Relaxed structures: Mn2Ni3Si

In Mn2Ni3Si, one Si atom in 6 was replaced by Al, Ge or In. All runs used one cell of 36 atoms, in which the atoms and the lattice relaxed.

Mn2Ni3Si (P63/mmc), spin-polarized, relaxed in PBEsol:
{"group": "P6_3/mmc", "cell": {"a": 4.695, "c": 7.266}, "sites": [["Mn", "4f", "1/3", "2/3", 0.0624], ["Ni", "6h", 0.1701, 0.3402, 0.75], ["Si", "2a", 0, 0, 0]]}

Mn2Ni3Si (P63/mmc), spin-polarized, relaxed in HSE06:
{"group": "P6_3/mmc", "cell": {"a": 4.876, "c": 7.237}, "sites": [["Mn", "4f", "1/3", "2/3", 0.0607], ["Ni", "6h", 0.169, 0.338, 0.75], ["Si", "2a", 0, 0, 0]]}

Al substituting for Si in Mn2Ni3Si (P63/mmc), 1 in 6, spin-polarized, relaxed in PBEsol:
{"group": "R-3", "cell": {"a": 8.141, "c": 21.893}, "sites": [["Al", "3a", 0, 0, 0], ["Mn", "18f", 0.0004, 0.3346, 0.9792], ["Mn", "18f", 0.001, 0.6652, 0.812], ["Ni", "18f", 0, 0.8288, 0.9139], ["Ni", "18f", 0.0002, 0.1701, 0.4167], ["Ni", "18f", 0.0004, 0.8301, 0.2508], ["Si", "3b", 0, 0, 0.5], ["Si", "6c", 0, 0, 0.168], ["Si", "6c", 0, 0, 0.3337]]}

Al substituting for Si in Mn2Ni3Si (P63/mmc), 1 in 6, spin-polarized, relaxed in r2SCAN:
{"group": "R-3", "cell": {"a": 8.288, "c": 21.951}, "sites": [["Al", "3a", 0, 0, 0], ["Mn", "18f", 0.0002, 0.6662, 0.9794], ["Mn", "18f", 0.0003, 0.3349, 0.812], ["Ni", "18f", 0.0003, 0.1716, 0.914], ["Ni", "18f", 0.0005, 0.8306, 0.4167], ["Ni", "18f", 0.0005, 0.17, 0.2504], ["Si", "3b", 0, 0, 0.5], ["Si", "6c", 0, 0, 0.1677], ["Si", "6c", 0, 0, 0.3335]]}

Al substituting for Si in Mn2Ni3Si (P63/mmc), 1 in 6, spin-polarized, relaxed in HSE06:
{"group": "R-3", "cell": {"a": 8.46, "c": 21.776}, "sites": [["Al", "3a", 0, 0, 0], ["Mn", "18f", 0.0003, 0.6661, 0.9801], ["Mn", "18f", 0.0004, 0.3357, 0.8125], ["Ni", "18f", 0.0001, 0.8313, 0.4167], ["Ni", "18f", 0.0008, 0.1714, 0.914], ["Ni", "18f", 0.0011, 0.1694, 0.2502], ["Si", "3b", 0, 0, 0.5], ["Si", "6c", 0, 0, 0.1676], ["Si", "6c", 0, 0, 0.3334]]}

Ge substituting for Si in Mn2Ni3Si (P63/mmc), 1 in 6, spin-polarized, relaxed in PBEsol:
{"group": "R-3", "cell": {"a": 8.149, "c": 21.87}, "sites": [["Ge", "3a", 0, 0, 0], ["Mn", "18f", 0.0001, 0.3339, 0.1873], ["Mn", "18f", 0.0003, 0.336, 0.9789], ["Ni", "18f", 0, 0.1711, 0.0858], ["Ni", "18f", 0.0003, 0.1701, 0.4167], ["Ni", "18f", 0.0005, 0.8301, 0.2505], ["Si", "3b", 0, 0, 0.5], ["Si", "6c", 0, 0, 0.1679], ["Si", "6c", 0, 0, 0.3336]]}

Ge substituting for Si in Mn2Ni3Si (P63/mmc), 1 in 6, spin-polarized, relaxed in r2SCAN:
{"group": "R-3", "cell": {"a": 8.286, "c": 21.956}, "sites": [["Ge", "3a", 0, 0, 0], ["Mn", "18f", 0.0001, 0.3339, 0.1875], ["Mn", "18f", 0.0003, 0.3355, 0.9789], ["Ni", "18f", 0.0002, 0.8291, 0.9143], ["Ni", "18f", 0.0003, 0.1698, 0.4167], ["Ni", "18f", 0.0005, 0.8305, 0.2505], ["Si", "3b", 0, 0, 0.5], ["Si", "6c", 0, 0, 0.1678], ["Si", "6c", 0, 0, 0.3335]]}

Ge substituting for Si in Mn2Ni3Si (P63/mmc), 1 in 6, spin-polarized, relaxed in HSE06:
{"group": "R-3", "cell": {"a": 8.46, "c": 21.796}, "sites": [["Ge", "3a", 0, 0, 0], ["Mn", "18f", 0.0003, 0.6659, 0.187], ["Mn", "18f", 0.0004, 0.6658, 0.9798], ["Ni", "18f", 0.0002, 0.1688, 0.5835], ["Ni", "18f", 0.001, 0.1708, 0.914], ["Ni", "18f", 0.0012, 0.1694, 0.2506], ["Si", "3b", 0, 0, 0.5], ["Si", "6c", 0, 0, 0.1678], ["Si", "6c", 0, 0, 0.3336]]}

In substituting for Si in Mn2Ni3Si (P63/mmc), 1 in 6, spin-polarized, relaxed in PBEsol:
{"group": "R-3", "cell": {"a": 8.168, "c": 22.146}, "sites": [["In", "3a", 0, 0, 0], ["Mn", "18f", 0.0003, 0.6635, 0.8121], ["Mn", "18f", 0.001, 0.3411, 0.9783], ["Ni", "18f", 0.0004, 0.1698, 0.4168], ["Ni", "18f", 0.0006, 0.8273, 0.9082], ["Ni", "18f", 0.0008, 0.83, 0.2522], ["Si", "3b", 0, 0, 0.5], ["Si", "6c", 0, 0, 0.1711], ["Si", "6c", 0, 0, 0.3343]]}

In substituting for Si in Mn2Ni3Si (P63/mmc), 1 in 6, spin-polarized, relaxed in r2SCAN:
{"group": "R-3", "cell": {"a": 8.317, "c": 22.195}, "sites": [["In", "3a", 0, 0, 0], ["Mn", "18f", 0.0006, 0.3363, 0.1881], ["Mn", "18f", 0.0007, 0.3397, 0.9787], ["Ni", "18f", 0.0006, 0.8265, 0.9087], ["Ni", "18f", 0.001, 0.8307, 0.2516], ["Ni", "18f", 0.0012, 0.1699, 0.4166], ["Si", "3b", 0, 0, 0.5], ["Si", "6c", 0, 0, 0.1703], ["Si", "6c", 0, 0, 0.334]]}

In substituting for Si in Mn2Ni3Si (P63/mmc), 1 in 6, spin-polarized, relaxed in HSE06:
{"group": "R-3", "cell": {"a": 8.492, "c": 22.009}, "sites": [["In", "3a", 0, 0, 0], ["Mn", "18f", 0.0007, 0.6628, 0.1879], ["Mn", "18f", 0.0011, 0.6624, 0.9799], ["Ni", "18f", 0.001, 0.1744, 0.9085], ["Ni", "18f", 0.0014, 0.8325, 0.4164], ["Ni", "18f", 0.0016, 0.1694, 0.2514], ["Si", "3b", 0, 0, 0.5], ["Si", "6c", 0, 0, 0.1701], ["Si", "6c", 0, 0, 0.3338]]}
